Monoclinic Sc2Pt4Zn3 from first principles

The starting structure is a calculated one from the Alexandria database (agm005630019).

We optimised the atoms and lattice with plane-wave r2SCAN in VASP, keeping the symmetry. For comparison we relaxed it with PBEsol (VASP) and the machine-learned potential PET-OMat-S.

Computing times, on virtual CPUs of a shared Intel Xeon server
Method | k-points | One run
r2SCAN (VASP) | 8×8×4 | 3.6 min on 8 CPUs
PBEsol (VASP) | 8×8×4 | 3.1 min on 2 CPUs
SCAN+rVV10 (VASP) | 8×8×4 | 9.3 min on 4 CPUs
rSCAN (VASP) | 8×8×4 | 7.1 min on 4 CPUs
PET-OMat-S | n/a | under 1 s on 1 CPU
One run is the wall time to compute the 9-atom cell from scratch, at fixed geometry with those k-points, plus any analysis of its bands, orbitals and charges, which differs between methods.

Optical values are for the mean permittivity over polarisations, from direct transitions, broadened by 0.1 eV or more, and lack excitons, local fields and phonons. They have a k-mesh of their own (12×12×6), which can leave them a few per cent off. Free electrons have Gaussian fillings of 0.2 eV here, and an assumed damping of 0.1 eV. In tests on known metals, the reflectance of orange or red light was typically 5 points off, but up to 30 in coloured ones such as copper and gold. In tests on known crystals, the index and extinction at 193 nm were typically 0.1 off, and at times 0.6. The density of states is a broadened average over interpolated bands, and can be 20% or more from the value at the Fermi level itself.

The crystal is monoclinic (C2/m). Its primitive cell in POSCAR format:
Sc2Pt4Zn3
1.0
4.2963 -2.05 0
4.2963 2.05 0
-2.2626 0 7.965
Sc Zn Pt
2 3 4
Direct
0.3193 0.3193 0.777
0.6807 0.6807 0.223
0 0 0
0.3495 0.3495 0.4442
0.6505 0.6505 0.5558
0.027 0.027 0.3375
0.973 0.973 0.6625
0.3411 0.3411 0.1135
0.6589 0.6589 0.8865

Property | r2SCAN | PBEsol | PET-OMat-S
Formation energy (eV/atom) | −0.923 | −0.854 | −0.858
Volume per atom (Å³) | 15.59 | 15.24 | 15.93
Reflectance at 589 nm (%) | 55.6 | 54.5 | n/a
Refractive index at 589 nm | 3.03 | 3.23 | n/a
Extinction coefficient at 193 nm | 2.15 | 2.20 | n/a
Bulk modulus (GPa) | n/a | n/a | 142
Density of states within 0.4 eV of E_F (states/eV per atom) | 0.32 | 0.33 | n/a

It has no band gap in r2SCAN.

At 0 K, PET-OMat-S finds no imaginary vibration in a supercell of 72 atoms.